Li5Ag3MnO6 (Cc)

The starting structure is that of Li8TiO6 (P63cm), with Ti replaced by Mn, and the Li on one of its sites replaced by Ag.

VASP relaxed the atoms and the lattice in PBE+U, with PBE PAW potentials (Li_sv, O, Mn_pv, Ag), a 520 eV cutoff, Gaussian smearing of 0.05 eV, U = 3.9 eV on Mn d and 5×5×2 k-points along the computed cell's own vectors. r2SCAN was run once at that geometry, with no U, from the same starting spins. The spins are collinear and spin–orbit coupling is left out, so no moment has an orbital part. An atom's moment is the part within a sphere round it, so the atoms' moments needn't add up to the cell's. In a test, such moments on V to Ni lay typically 0.2 to 0.4 μB from measured ordered moments. In a test, a search of spin orders like the one below ended with antiparallel spins for three in four known antiferromagnets, and with parallel ones for seven in eight ferromagnets.

Computing times, on virtual CPUs of a shared Intel Xeon server
Method | k-points | Work | Runs | Total CPU time
PBE+U (VASP) | 5×5×2 | 1 cell of 30 atoms, relaxed | 44 | 43 h
r2SCAN (VASP) | 5×5×2 | 1 cell of 30 atoms, fixed geometry | 1 | 3.1 h
A total includes any relaxation, mostly from another method's geometry, and further runs for band edges, spin states, other properties or references, whose cells and meshes can differ.

The atoms moved far, or the cell changed much in shape, as it relaxed. So its bonds may not be those of the starting structure. The PBE+U formation energy is against the pure elements, each relaxed by the same method but with no U on Mn. It includes the fitted corrections of Wang et al. (2021) that the Materials Project uses: −0.687 eV for each O and −1.668 eV for each Mn. In a test on known compounds, such values lay typically 0.05 eV per atom from measured enthalpies, and over 0.18 in one case of ten. It doesn't show whether the crystal is stable against other compounds.

The crystal is monoclinic (Cc). Its 30-atom cell in JSON:
{"lattice_angstrom": [[5.6235, -0.162, 0.5944], [-2.9519, 5.1131, -0.0002], [1.3349, 0.7712, 13.218]], "species": ["Li", "Li", "Li", "Li", "Li", "Li", "Li", "Li", "Li", "Li", "O", "O", "O", "O", "O", "O", "O", "O", "O", "O", "O", "O", "Mn", "Mn", "Ag", "Ag", "Ag", "Ag", "Ag", "Ag"], "fractional": [[0.5693, 0.6888, 0.6221], [0.2655, 0.2285, 0.1195], [0.6708, 0.2483, 0.9873], [0.6708, 0.4217, 0.4873], [0.2655, 0.036, 0.6195], [0.5693, 0.8795, 0.1221], [0.9173, 0.5214, 0.1204], [0.3412, 0.7544, 0.4878], [0.3412, 0.5859, 0.9878], [0.9173, 0.3951, 0.6204], [0.7259, 0.7732, 0.4487], [0.3311, 0.2542, 0.9538], [0.5691, 0.3733, 0.6365], [0.9151, 0.0536, 0.6185], [0.9151, 0.8606, 0.1185], [0.5691, 0.195, 0.1365], [0.3311, 0.0761, 0.4538], [0.027, 0.6125, 0.9571], [0.7259, 0.9518, 0.9487], [0.244, 0.534, 0.1385], [0.244, 0.7092, 0.6385], [0.027, 0.4136, 0.4571], [0.0097, 0.0959, 0.4778], [0.0097, 0.9129, 0.9778], [0.8147, 0.8003, 0.2842], [0.4537, 0.3143, 0.7926], [0.4537, 0.1386, 0.2926], [0.1393, 0.6645, 0.7949], [0.8147, 0.0135, 0.7842], [0.1393, 0.4739, 0.2949]]}

Spin moments in μB, in the same order of atoms:
PBE+U: 0.00 0.00 0.00 0.00 0.00 0.00 0.00 0.00 0.00 0.00 −0.03 −0.04 −0.02 −0.01 −0.01 −0.02 −0.04 −0.04 −0.03 −0.02 −0.02 −0.04 3.14 3.14 −0.02 −0.02 −0.02 −0.03 −0.02 −0.03
r2SCAN: 0.00 0.00 0.00 0.00 0.00 0.00 0.00 0.00 0.00 0.00 0.03 0.02 −0.01 0.06 0.06 −0.01 0.02 0.03 0.03 −0.01 −0.01 0.03 2.78 2.78 −0.01 −0.01 −0.01 −0.01 −0.01 −0.01

Property | Method and value
Net spin moment of the 30-atom cell | PBE+U gives 6.00 μB, r2SCAN gives 6.00 μB
Formation energy | PBE+U gives −1.524 eV/atom
Volume | PBE+U gives 12.28 Å³ per atom

In PBE+U the state given has parallel spins, and a gap at the computed k-points. Its spins started with sizes of 5 μB on Mn. The crystal was first relaxed from a start with parallel spins, and one other pattern of signs was then tried at that geometry. The first state was taken further. The other had antiparallel spins that cancel, and lay 6 meV per atom of Mn above it. So small a difference leaves the true order open. While the symmetry was kept, the lowest of these states had partly filled d levels and no gap. So it was relaxed again with no symmetry, which lets the d orbitals fill otherwise. That lowered it by 62 meV per atom, and gave the structure and values here. The orders weren't compared again. Any distortions of under 0.02 Å were then averaged out. The crystal started in the space group P63cm and ended in Cc. That change may belong to this one state at 0 K, and need not be seen in a sample.